Relaxed structures: HfZrN2

The amount of Ta in HfZrN2 was varied, by putting it in place of one Hf atom (site 1 of 2) in cells of 36 and 24 atoms. In each cell the atoms and the lattice relaxed.

Ta substituting for Hf (site 1 of 2) in HfZrN2 (P-3m1), 11.1% Ta, relaxed in PBEsol (VASP):
{"group": "P31m", "cell": {"a": 5.529, "c": 15.654}, "sites": [["Hf", "2b", "1/3", "2/3", 0.1652], ["Hf", "3c", 0, 0.3318, 0.8352], ["Hf", "3c", 0, 0.669, 0.0016], ["N", "1a", 0, 0, 0.4148], ["N", "1a", 0, 0, 0.9189], ["N", "2b", "1/3", "2/3", 0.4149], ["N", "2b", "1/3", "2/3", 0.9186], ["N", "3c", 0, 0.3341, 0.5838], ["N", "3c", 0, 0.3366, 0.0829], ["N", "3c", 0, 0.6651, 0.2441], ["N", "3c", 0, 0.6659, 0.7556], ["Ta", "1a", 0, 0, 0.1639], ["Zr", "1a", 0, 0, 0.6686], ["Zr", "2b", "1/3", "2/3", 0.6684], ["Zr", "3c", 0, 0.3302, 0.3305], ["Zr", "3c", 0, 0.6688, 0.4995]]}

Ta substituting for Hf (site 1 of 2) in HfZrN2 (P-3m1), 16.7% Ta, relaxed in PBEsol (VASP):
24
Lattice="3.1897 0 0 -1.5949 2.7624 0 0 0 31.2841" pbc="T T T"
Hf 0 0 0.076
N 1.595 0.921 1.335
Ta 0 1.842 2.576
N 0 0 3.777
Zr 1.595 0.921 5.121
N 0 1.842 6.434
Zr 0 0 7.774
N 1.595 0.921 9.091
Zr 0 1.842 10.413
N 0 0 11.784
Hf 1.595 0.921 13.037
N 0 1.842 14.333
Hf 0 0 15.631
N 1.595 0.921 16.926
Hf 0 1.842 18.223
N 0 0 19.476
Zr 1.595 0.921 20.845
N 0 1.842 22.169
Zr 0 0 23.485
N 1.595 0.921 24.809
Zr 0 1.842 26.139
N 0 0 27.504
Hf 1.595 0.921 28.745
N 0 1.842 30.063
